Monoclinic NaVMo2O8 from first principles

The starting structure is that of LiCrW2O8 (C2/c), with Cr replaced by V, W replaced by Mo, and Li replaced by Na.

VASP relaxed the atoms and the lattice in PBE+U, with PBE PAW potentials (O, Na_pv, V_pv, Mo_pv), a 520 eV cutoff, Gaussian smearing of 0.05 eV, U = 3.25 eV on V d, U = 4.38 eV on Mo d and 3×3×5 k-points along the computed cell's own vectors. r2SCAN was run once at that geometry, with no U, from the same starting spins. The spins are collinear and spin–orbit coupling is left out, so no moment has an orbital part. An atom's moment is the part within a sphere round it, so the atoms' moments needn't add up to the cell's. In a test, such moments on V to Ni lay typically 0.2 to 0.4 μB from measured ordered moments. In a test, a search of spin orders like the one below ended with antiparallel spins for three in four known antiferromagnets, and with parallel ones for seven in eight ferromagnets.

Computing times, on virtual CPUs of a shared server
Method | k-points | Work | Runs | Total CPU time
PBE+U (VASP) | 3×3×5 | 1 cell of 24 atoms, relaxed | 5 | 2.1 h
r2SCAN (VASP) | 3×3×5 | 1 cell of 24 atoms, fixed geometry | 1 | 52 min
A total includes any relaxation, mostly from another method's geometry, and further runs for band edges, spin states, other properties or references, whose cells and meshes can differ.

The PBE+U formation energy is against the pure elements, each relaxed by the same method but with no U on V or Mo. It includes the fitted corrections of Wang et al. (2021) that the Materials Project uses: −0.687 eV for each O, −1.700 eV for each V and −3.202 eV for each Mo. In a test on known compounds, such values lay typically 0.05 eV per atom from measured enthalpies, and over 0.18 in one case of ten. It doesn't show whether the crystal is stable against other compounds.

The crystal is monoclinic (C2/c). Its 24-atom cell in JSON:
{"lattice_angstrom": [[4.8217, -5.8572, 0.0011], [4.8217, 5.8572, 0.0011], [-0.0814, 0.0, 5.053]], "species": ["O", "O", "O", "O", "O", "O", "O", "O", "O", "O", "O", "O", "O", "O", "O", "O", "Na", "Na", "V", "V", "Mo", "Mo", "Mo", "Mo"], "fractional": [[0.4293, 0.301, 0.4067], [0.699, 0.5707, 0.0933], [0.5707, 0.699, 0.5933], [0.301, 0.4293, 0.9067], [0.556, 0.2076, 0.9052], [0.7924, 0.444, 0.5948], [0.444, 0.7924, 0.0948], [0.2076, 0.556, 0.4052], [0.8846, 0.807, 0.4853], [0.193, 0.1154, 0.0147], [0.1154, 0.193, 0.5147], [0.807, 0.8846, 0.9853], [0.0646, 0.6732, 0.8734], [0.3268, 0.9354, 0.6266], [0.9354, 0.3268, 0.1266], [0.6732, 0.0646, 0.3734], [0.8569, 0.1431, 0.75], [0.1431, 0.8569, 0.25], [0.6709, 0.3291, 0.25], [0.3291, 0.6709, 0.75], [0.3468, 0.1647, 0.7309], [0.8353, 0.6532, 0.7691], [0.6532, 0.8353, 0.2691], [0.1647, 0.3468, 0.2309]]}

Spin moments in μB, in the same order of atoms:
PBE+U: −0.02 −0.02 0.02 0.02 −0.02 −0.02 0.02 0.02 0.00 0.00 0.00 0.00 0.02 0.02 −0.02 −0.02 0.00 0.00 1.84 −1.84 0.02 0.02 −0.02 −0.02
r2SCAN: −0.03 −0.03 0.03 0.03 −0.02 −0.02 0.02 0.02 0.00 0.00 0.00 0.00 0.03 0.03 −0.03 −0.03 0.00 0.00 1.72 −1.72 0.03 0.03 −0.03 −0.03

Net spin moment of the 24-atom cell: PBE+U gives 0.00 μB, r2SCAN gives 0.00 μB
Formation energy: PBE+U gives −2.198 eV/atom
Volume: PBE+U gives 11.89 Å³ per atom

In PBE+U the state given has antiparallel spins that cancel, and a gap at the computed k-points. Its spins started with sizes of 3 μB on V. The crystal was first relaxed from a start with parallel spins, and one other pattern of signs was then tried at that geometry. That lay 1 meV per atom of V below the first state, so it was relaxed in its turn and is the one given. The first had parallel spins, with a net moment of 4.00 μB for this cell. So small a difference leaves the true order open. The relaxation kept the symmetry of the atoms and their starting spins. Any distortions of under 0.02 Å were then averaged out.